Crystal record: YSc2Al3N6 (Amm2)

The starting structure is that of ScN (Fm-3m), with 1/2 of the Sc replaced by Al and 1/6 of the Sc replaced by Y in one ordered arrangement.

r2SCAN: meta-GGA DFT (VASP), gave the structure
mBJ: DFT with a model potential (VASP), at the r2SCAN geometry
PBEsol: plane-wave DFT (VASP), relaxed for itself

Computing times, on virtual CPUs of a shared server
Method | k-points | One run
r2SCAN (VASP) | 6×6×6 | not given
r2SCAN (GPAW) | 6×6×6 | 12 min on 8 CPUs
PBEsol (VASP) | 6×6×6 | not given
mBJ (VASP) | 6×6×6 | not given
One run is the wall time to compute the 12-atom cell from scratch, at fixed geometry with those k-points, plus any analysis of its bands, orbitals and charges, which differs between methods.

A machine-learned potential finds that this structure, once disturbed, distorts and gains at least 124 meV per atom.

Property | r2SCAN | mBJ | PBEsol
Band gap (eV) | 1.30 | 1.80 | 0.81
Formation energy (eV/atom) | −1.552 | n/a | −1.464
Volume per atom (Å³) | 10.67 | n/a | 10.55
Harmonic-mean electron mass (m_e) | 0.426 | 0.525 | 0.369
Harmonic-mean hole mass (m_e) | 0.48 | 0.54 | 0.47

In r2SCAN the gap is indirect; the valence edge is mainly N p; the conduction edge is mainly Sc d and Y d.

At 0 K, the machine-learned potential PET-OMAD-S+D3(BJ) finds it unstable, with imaginary vibration at the zone centre (down to 190i cm⁻¹).

The crystal is orthorhombic (Amm2). Its primitive cell in fractional coordinates:
a, b, c = 4.458, 6.777, 6.777 Å; α, β, γ = 38.7°, 90°, 90°
N 0.5 0.6726 0.6726
N 0 0.8433 0.8433
N 0.5 0.0133 0.0133
N 0 0.1664 0.1664
N 0.5 0.3173 0.3173
N 0 0.4891 0.4891
Al 0 0.0023 0.0023
Al 0.5 0.1668 0.1668
Al 0 0.3291 0.3291
Sc 0 0.6695 0.6695
Sc 0.5 0.8336 0.8336
Y 0.5 0.4966 0.4966